Computed properties of AlGa3O4F4 (P-6m2)

This crystal was built from GaSF (P3m1) by replacing 25% of the Ga by Al in an ordered pattern, then replacing S by O.

The geometry is from PBEsol (our DFT code, 420 eV cutoff) under symmetry constraints. Values from the hybrid HSE06 (our DFT code) and the hybrid HISS+SOC (our DFT code) follow a separate relaxation.

Computing times, on virtual CPUs of a shared AMD EPYC server
Method | k-points | One run
PBEsol (our DFT code) | 7×5×5 | 24 s on 1 CPU
r2SCAN (our DFT code) | 7×5×5 | 19 s on 1 CPU
HSE06 (our DFT code) | 4×3×3 | 62 s on 1 CPU
HISS+SOC (our DFT code) | 4×3×3 | 4.2 min on 2 CPUs
One run is the wall time to compute the 12-atom cell from scratch, at fixed geometry with those k-points, plus any analysis of its bands, orbitals and charges, which differs between methods. Semilocal runs correct the energies, forces and stresses of HSE06 (our DFT code) and HISS+SOC (our DFT code) for a coarse k-mesh, and a single run's time leaves them out.

HISS is a doubly range-separated hybrid on PBE, with exact exchange only at middle range. The HSE06 k-mesh is coarse, which can put its gap about 0.05 eV off.

Band gap (eV): PBEsol gives 2.50, HSE06 gives 4.69, HISS+SOC gives 6.04
Formation energy (eV/atom): PBEsol gives −2.408, HSE06 gives −2.508
Volume per atom (Å³): PBEsol gives 11.39, HSE06 gives 11.35, HISS+SOC gives 11.17
Mean static permittivity: PBEsol gives 11.0

In PBEsol the gap is indirect; the valence edge is mainly O p and F p; the conduction edge is mainly Ga s and O s. VdW-DF2 in the program VASP disagrees on the volume per atom, giving 12.25 Å³.

At 0 K, PBEsol finds no imaginary vibration at the zone centre, though vdW-DF2 in the program VASP finds it unstable, with imaginary vibration at the zone centre (down to 98i cm⁻¹).

The crystal is hexagonal (P-6m2). Its primitive cell in extended XYZ format, in Å:
12
Lattice="0 0 -3.8413 -3.2056 -5.5522 0 -6.4112 0 0" pbc="T T T"
F 0 0 -1.48
F -3.206 -0.033 -1.48
F -1.632 -2.759 -1.48
F -4.779 -2.759 -1.48
O -3.206 -3.751 -3.401
O -6.411 -3.701 -3.401
O -1.56 -0.901 -3.401
O -4.851 -0.901 -3.401
Al 0 0 -3.401
Ga -3.206 -0.01 -3.401
Ga -1.612 -2.771 -3.401
Ga -4.799 -2.771 -3.401